Relaxed structures: In4GaAlP6

In In4GaAlP6, one P atom in 12 (next to 2 Ga and 2 In) was replaced by C or As. All runs used one cell of 24 atoms, in which the atoms and the lattice relaxed.

C substituting for P (next to 2 Ga and 2 In) in In4GaAlP6 (Pm), 1 in 12, relaxed in PBE (VASP):
24
Lattice="0 -8.0499 0 7.0141 -4.025 -0.0048 -0.0315 -4.025 9.984" pbc="T T T"
In 3.48 -6.037 0.066
In 3.464 -10.062 0.161
P 5.969 -10.062 0.731
P 5.957 -6.037 0.727
P 2.187 -8.021 1.005
P 2.187 -4.054 1.005
In 6.113 -10.062 3.331
In 5.869 -6.037 3.294
Ga 2.176 -7.783 3.421
Ga 2.176 -4.292 3.421
P 4.548 -12.049 4.072
P 1.287 -10.062 4.085
P 4.548 -8.076 4.072
C 1.259 -6.037 4.085
In 1.179 -6.037 6.311
In 4.674 -12.104 6.616
In 1.115 -10.062 6.608
In 4.674 -8.021 6.616
P 3.476 -10.062 7.526
P 0.026 -7.987 7.566
P 3.42 -6.037 7.569
P 0.026 -4.088 7.566
Al -0.006 -8.044 9.962
Al -0.006 -4.031 9.962

As substituting for P (next to 2 Ga and 2 In) in In4GaAlP6 (Pm), 1 in 12, relaxed in PBE (VASP):
24
Lattice="0 -8.2307 0 7.1373 -4.1154 -0.0023 -0.0283 -4.1154 10.0811" pbc="T T T"
Al 0.018 -8.226 0.013
Al 0.018 -4.12 0.013
In 3.563 -10.288 0.05
In 3.552 -6.173 0.075
P 6.062 -10.288 0.715
P 6.066 -6.173 0.713
P 2.263 -8.241 0.928
P 2.263 -4.105 0.928
In 5.914 -10.288 3.274
Ga 2.371 -8.276 3.336
In 5.954 -6.173 3.28
Ga 2.371 -4.07 3.336
P 4.649 -12.347 4.122
P 1.264 -10.288 4.142
P 4.649 -8.23 4.122
As 1.266 -6.173 4.153
In 4.744 -12.342 6.708
In 1.171 -10.288 6.722
In 4.744 -8.235 6.708
In 1.157 -6.173 6.791
P 3.546 -10.288 7.599
P 3.554 -6.173 7.589
P -0.02 -8.244 7.696
P -0.02 -4.102 7.696
